Zr2NbCo (I-42m)

The starting structure is that of Zr3Rh (I-42m), with Rh replaced by Co, and the Zr on one of its sites replaced by Nb.

VASP relaxed the atoms and the lattice in PBE, with PBE PAW potentials (Co, Zr_sv, Nb_pv), a 520 eV cutoff, Gaussian smearing of 0.1 eV and 5×5×5 k-points along the computed cell's own vectors. The spins are collinear and spin–orbit coupling is left out, so no moment has an orbital part. An atom's moment is the part within a sphere round it, so the atoms' moments needn't add up to the cell's.

Computing times, on virtual CPUs of a shared Intel Xeon server
Method | k-points | Work | Runs | Total CPU time
PBE (VASP) | 5×5×5 | 1 cell of 16 atoms, relaxed | 5 | 4.6 h
A total includes any relaxation, mostly from another method's geometry, and further runs for band edges, spin states, other properties or references, whose cells and meshes can differ.

The PBE formation energy is against the pure elements, each relaxed by the same method, and has no fitted corrections. In a test on known compounds, such values lay typically 0.05 eV per atom from measured enthalpies, and over 0.18 in one case of ten. It doesn't show whether the crystal is stable against other compounds.

The crystal is tetragonal (I-42m). Its 16-atom cell in JSON:
{"lattice_angstrom": [[-5.2285, 5.2285, 2.6994], [5.2285, -5.2285, 2.6994], [5.2285, 5.2285, -2.6994]], "species": ["Co", "Co", "Co", "Co", "Zr", "Zr", "Zr", "Zr", "Zr", "Zr", "Zr", "Zr", "Nb", "Nb", "Nb", "Nb"], "fractional": [[0.2051, 0.5, 0.7051], [0.7949, 0.5, 0.2949], [0.5, 0.2051, 0.7051], [0.5, 0.7949, 0.2949], [0.1441, 0.1441, 0.8017], [0.3424, 0.3424, 0.1983], [0.8559, 0.6576, 0.0], [0.6576, 0.8559, 0.0], [0.6451, 0.0, 0.6451], [0.3549, 0.0, 0.3549], [0.0, 0.6451, 0.6451], [0.0, 0.3549, 0.3549], [0.538, 0.538, 0.5922], [0.9458, 0.9458, 0.4078], [0.462, 0.0542, 0.0], [0.0542, 0.462, 0.0]]}

Spin moments in μB, in the same order of atoms:
PBE: 0.00 0.00 0.00 0.00 0.00 0.00 0.00 0.00 0.00 0.00 0.00 0.00 0.00 0.00 0.00 0.00

Net spin moment of the 16-atom cell: PBE gives 0.00 μB
Formation energy: PBE gives −0.122 eV/atom
Volume: PBE gives 18.45 Å³ per atom

In PBE the state given has no atom with a moment of 0.1 μB or more, and no gap or one of under 0.1 eV. Its spins started with sizes of 2.5 μB on Co. The crystal was first relaxed from a start with parallel spins, and two other patterns of signs were then tried at that geometry. Both ended with much the same moments as the first. An order that wasn't tried may lie lower. The relaxation kept the symmetry of the atoms and their starting spins. Any distortions of under 0.02 Å were then averaged out.